Relaxed structures: Zr6SiSb2

Films of Zr6SiSb2 with (10-10) faces were cut to different thicknesses. Each has the bulk's composition, and bare surfaces. Indices refer to the conventional cell of the ordered crystal (P-62m). The in-plane lattice was held at the bulk's, and all atoms relaxed.

The (10-10) surface of Zr6SiSb2 (P-62m), 6.5 Å film, relaxed in r2SCAN:
9
Lattice="3.9504 0 0 0 7.5621 0 0 0 18.1473" pbc="T T F"
Zr 0 2.23 6.808
Sb 1.975 7.534 6.851
Zr 1.975 4.692 7.403
Zr 1.975 2.029 9.074
Si 0 3.895 9.074
Zr 0 6.756 9.074
Zr 1.975 4.692 10.745
Zr 0 2.23 11.339
Sb 1.975 7.534 11.297

The (10-10) surface of Zr6SiSb2 (P-62m), 6.5 Å film, relaxed in PBEsol:
9
Lattice="3.8983 0 0 0 7.4974 0 0 0 18.1473" pbc="T T F"
Zr 0 2.225 6.83
Sb 1.949 7.47 6.864
Zr 1.949 4.654 7.412
Zr 1.949 1.999 9.074
Si 0 3.857 9.074
Zr 0 6.683 9.074
Zr 1.949 4.654 10.735
Zr 0 2.225 11.317
Sb 1.949 7.47 11.283

The (10-10) surface of Zr6SiSb2 (P-62m), 13.0 Å film, relaxed in r2SCAN:
18
Lattice="3.9504 0 0 0 7.5621 0 0 0 24.6431" pbc="T T F"
Zr 0 2.231 6.744
Sb 1.975 7.547 6.837
Zr 1.975 4.689 7.388
Si 0 3.83 8.98
Zr 0 6.762 9.031
Zr 1.975 1.992 9.073
Zr 1.975 4.688 10.61
Sb 1.975 7.56 11.233
Zr 0 2.292 11.641
Zr 0 6.073 13.002
Sb 1.975 3.779 13.41
Zr 1.975 0.907 14.033
Zr 0 2.981 15.612
Zr 1.975 5.773 15.57
Si 0 0.049 15.663
Zr 1.975 0.908 17.255
Sb 1.975 3.766 17.806
Zr 0 6.012 17.899

The (10-10) surface of Zr6SiSb2 (P-62m), 13.0 Å film, relaxed in PBEsol:
18
Lattice="3.8983 0 0 0 7.4974 0 0 0 24.6431" pbc="T T F"
Zr 0 2.23 6.795
Sb 1.949 7.487 6.869
Zr 1.949 4.655 7.431
Si 0 3.793 9.021
Zr 1.949 1.961 9.097
Zr 0 6.701 9.059
Zr 1.949 4.65 10.638
Sb 1.949 7.492 11.24
Zr 0 2.266 11.651
Zr 0 6.015 12.992
Sb 1.949 3.743 13.403
Zr 1.949 0.902 14.005
Zr 1.949 5.709 15.547
Si 0 0.045 15.622
Zr 0 2.952 15.584
Zr 1.949 0.906 17.212
Sb 1.949 3.738 17.774
Zr 0 5.979 17.849

The (10-10) surface of Zr6SiSb2 (P-62m), 19.5 Å film, relaxed in r2SCAN:
27
Lattice="3.9504 0 0 0 7.5621 0 0 0 31.1389" pbc="T T F"
Zr 0 2.226 6.714
Sb 1.975 7.541 6.815
Zr 1.975 4.681 7.351
Si 0 3.823 8.941
Zr 1.975 1.987 9.045
Zr 0 6.752 9.007
Zr 1.975 4.679 10.577
Sb 1.975 7.55 11.201
Zr 0 2.286 11.618
Zr 0 6.081 12.983
Sb 1.975 3.798 13.382
Zr 1.975 0.925 13.986
Si 0 0.016 15.569
Zr 0 3.006 15.569
Zr 1.975 5.752 15.569
Zr 1.975 0.925 17.153
Sb 1.975 3.798 17.757
Zr 0 6.081 18.155
Zr 0 2.286 19.52
Sb 1.975 7.55 19.938
Zr 1.975 4.679 20.562
Zr 1.975 1.987 22.094
Zr 0 6.752 22.132
Si 0 3.823 22.197
Zr 1.975 4.681 23.788
Sb 1.975 7.541 24.324
Zr 0 2.226 24.425

The (10-10) surface of Zr6SiSb2 (P-62m), 19.5 Å film, relaxed in PBEsol:
27
Lattice="3.8983 0 0 0 7.4974 0 0 0 31.1389" pbc="T T F"
Zr 0 2.223 6.794
Sb 1.949 7.48 6.875
Zr 1.949 4.647 7.424
Si 0 3.787 9.012
Zr 1.949 1.956 9.098
Zr 0 6.693 9.063
Zr 1.949 4.644 10.632
Sb 1.949 7.484 11.238
Zr 0 2.262 11.656
Zr 0 6.026 13.001
Sb 1.949 3.763 13.402
Zr 1.949 0.919 13.99
Si 0 0.016 15.569
Zr 0 2.983 15.569
Zr 1.949 5.693 15.569
Zr 1.949 0.919 17.149
Sb 1.949 3.763 17.737
Zr 0 6.026 18.137
Zr 0 2.262 19.483
Sb 1.949 7.484 19.901
Zr 1.949 4.644 20.507
Zr 1.949 1.956 22.041
Si 0 3.787 22.127
Zr 0 6.693 22.076
Zr 1.949 4.647 23.714
Zr 0 2.223 24.345
Sb 1.949 7.48 24.264
